Relaxed structures: B13C2

Biaxial strain was applied to B13C2 in the (10-10) plane. Positive strain is tensile. The atoms and the rest of the lattice relaxed, so that the only stress is the imposed one.

B13C2 (R-3m), -1.5% biaxial strain in the (10-10) plane, relaxed in r2SCAN (VASP):
{"group": "C2/m", "cell": {"a": 8.597, "b": 5.563, "c": 5.143, "beta": 117.97}, "sites": [["B", "2d", 0, 0.5, 0.5], ["B", "4i", 0.0094, 0, 0.6763], ["B", "4i", 0.1953, 0, 0.3164], ["B", "8j", 0.0604, 0.2588, 0.1961], ["B", "8j", 0.1654, 0.1588, 0.9898], ["C", "4i", 0.1222, 0.5, 0.3846]]}

B13C2 (R-3m), -1.5% biaxial strain in the (10-10) plane, relaxed in PBE (GPAW):
{"group": "C2/m", "cell": {"a": 8.614, "b": 5.57, "c": 5.151, "beta": 117.98}, "sites": [["B", "2d", 0, 0.5, 0.5], ["B", "4i", 0.0094, 0, 0.6762], ["B", "4i", 0.1951, 0, 0.3161], ["B", "8j", 0.0604, 0.2586, 0.196], ["B", "8j", 0.1654, 0.1589, 0.9897], ["C", "4i", 0.1228, 0.5, 0.3843]]}

B13C2 (R-3m), -0.75% biaxial strain in the (10-10) plane, relaxed in r2SCAN (VASP):
{"group": "C2/m", "cell": {"a": 8.645, "b": 5.606, "c": 5.164, "beta": 118.49}, "sites": [["B", "2d", 0, 0.5, 0.5], ["B", "4i", 0.0086, 0, 0.6761], ["B", "4i", 0.196, 0, 0.3175], ["B", "8j", 0.0607, 0.2581, 0.1963], ["B", "8j", 0.1657, 0.1584, 0.991], ["C", "4i", 0.1204, 0.5, 0.3828]]}

B13C2 (R-3m), -0.75% biaxial strain in the (10-10) plane, relaxed in PBE (GPAW):
{"group": "C2/m", "cell": {"a": 8.661, "b": 5.612, "c": 5.173, "beta": 118.52}, "sites": [["B", "2d", 0, 0.5, 0.5], ["B", "4i", 0.0086, 0, 0.676], ["B", "4i", 0.1958, 0, 0.3172], ["B", "8j", 0.0607, 0.258, 0.1962], ["B", "8j", 0.1657, 0.1585, 0.991], ["C", "4i", 0.1209, 0.5, 0.3824]]}

B13C2 (R-3m), +0.75% biaxial strain in the (10-10) plane, relaxed in r2SCAN (VASP):
{"group": "C2/m", "cell": {"a": 8.748, "b": 5.69, "c": 5.203, "beta": 119.48}, "sites": [["B", "2d", 0, 0.5, 0.5], ["B", "4i", 0.0071, 0, 0.6761], ["B", "4i", 0.1971, 0, 0.3195], ["B", "8j", 0.0612, 0.257, 0.1968], ["B", "8j", 0.166, 0.1578, 0.9933], ["C", "4i", 0.1172, 0.5, 0.3798]]}

B13C2 (R-3m), +0.75% biaxial strain in the (10-10) plane, relaxed in PBE (GPAW):
{"group": "C2/m", "cell": {"a": 8.762, "b": 5.697, "c": 5.212, "beta": 119.53}, "sites": [["B", "2d", 0, 0.5, 0.5], ["B", "4i", 0.007, 0, 0.676], ["B", "4i", 0.197, 0, 0.3192], ["B", "8j", 0.0611, 0.2568, 0.1967], ["B", "8j", 0.1661, 0.1579, 0.9933], ["C", "4i", 0.1176, 0.5, 0.3793]]}

B13C2 (R-3m), +1.5% biaxial strain in the (10-10) plane, relaxed in r2SCAN (VASP):
{"group": "C2/m", "cell": {"a": 8.801, "b": 5.733, "c": 5.221, "beta": 119.95}, "sites": [["B", "2d", 0, 0.5, 0.5], ["B", "4i", 0.0064, 0, 0.6763], ["B", "4i", 0.1976, 0, 0.3204], ["B", "8j", 0.0613, 0.2565, 0.1971], ["B", "8j", 0.1661, 0.1577, 0.9942], ["C", "4i", 0.1158, 0.5, 0.3786]]}

B13C2 (R-3m), +1.5% biaxial strain in the (10-10) plane, relaxed in PBE (GPAW):
{"group": "C2/m", "cell": {"a": 8.816, "b": 5.74, "c": 5.23, "beta": 120.0}, "sites": [["B", "2d", 0, 0.5, 0.5], ["B", "4i", 0.0063, 0, 0.6761], ["B", "4i", 0.1975, 0, 0.3202], ["B", "8j", 0.0613, 0.2563, 0.1969], ["B", "8j", 0.1662, 0.1577, 0.9943], ["C", "4i", 0.1161, 0.5, 0.378]]}

B13C2 (R-3m), +1.5% biaxial strain in the (10-10) plane, other dimensions held, relaxed in r2SCAN (VASP):
{"group": "C2/m", "cell": {"a": 8.808, "b": 5.733, "c": 5.231, "beta": 119.71}, "sites": [["B", "2d", 0, 0.5, 0.5], ["B", "4i", 0.0066, 0, 0.6765], ["B", "4i", 0.1973, 0, 0.3199], ["B", "8j", 0.0612, 0.2568, 0.1969], ["B", "8j", 0.1659, 0.1577, 0.9938], ["C", "4i", 0.1163, 0.5, 0.3795]]}

B13C2 (R-3m), +1.5% biaxial strain in the (10-10) plane, other dimensions held, relaxed in PBE (GPAW):
{"group": "C2/m", "cell": {"a": 8.823, "b": 5.74, "c": 5.24, "beta": 119.74}, "sites": [["B", "2d", 0, 0.5, 0.5], ["B", "4i", 0.0066, 0, 0.6764], ["B", "4i", 0.1972, 0, 0.3196], ["B", "8j", 0.0612, 0.2565, 0.1968], ["B", "8j", 0.1659, 0.1577, 0.9938], ["C", "4i", 0.1167, 0.5, 0.3791]]}
